Relaxed structures: Zr2RhAu6

Films of Zr2RhAu6 were cut with (001) or (100) faces. Each has the bulk's composition, and bare surfaces. Indices refer to the conventional cell of the ordered crystal (C2/m). The in-plane lattice was held at the bulk's, and all atoms relaxed.

The (100) surface of Zr2RhAu6 (C2/m), 12.0 Å film, relaxed in r2SCAN:
18
Lattice="6.883 0 0 0 3.8294 0 0 0 24.4266" pbc="T T F"
Au 3.044 1.915 6.57
Au 5.191 0 7.218
Au 0.362 1.915 7.83
Zr 2.552 0 8.497
Rh 4.507 1.915 9.16
Zr 6.269 0 9.85
Au 1.6 1.915 10.452
Au 3.61 0 11.128
Au 5.568 1.915 11.914
Au 0.697 0 12.513
Au 2.655 1.915 13.299
Au 4.665 0 13.975
Zr 6.879 1.915 14.576
Rh 1.759 0 15.266
Zr 3.713 1.915 15.929
Au 5.903 0 16.597
Au 1.074 1.915 17.209
Au 3.221 0 17.857

The (100) surface of Zr2RhAu6 (C2/m), 12.0 Å film, relaxed in PBEsol:
18
Lattice="6.7477 0 0 0 3.8419 0 0 0 24.4266" pbc="T T F"
Au 2.942 1.921 6.64
Au 5.027 0 7.271
Au 0.286 1.921 7.885
Zr 2.45 0 8.534
Rh 4.348 1.921 9.21
Zr 6.109 0 9.874
Au 1.534 1.921 10.475
Au 3.51 0 11.16
Au 5.457 1.921 11.913
Au 0.685 0 12.514
Au 2.632 1.921 13.267
Au 4.608 0 13.952
Zr 0.033 1.921 14.553
Rh 1.794 0 15.216
Zr 3.692 1.921 15.892
Au 5.856 0 16.542
Au 1.115 1.921 17.156
Au 3.2 0 17.787
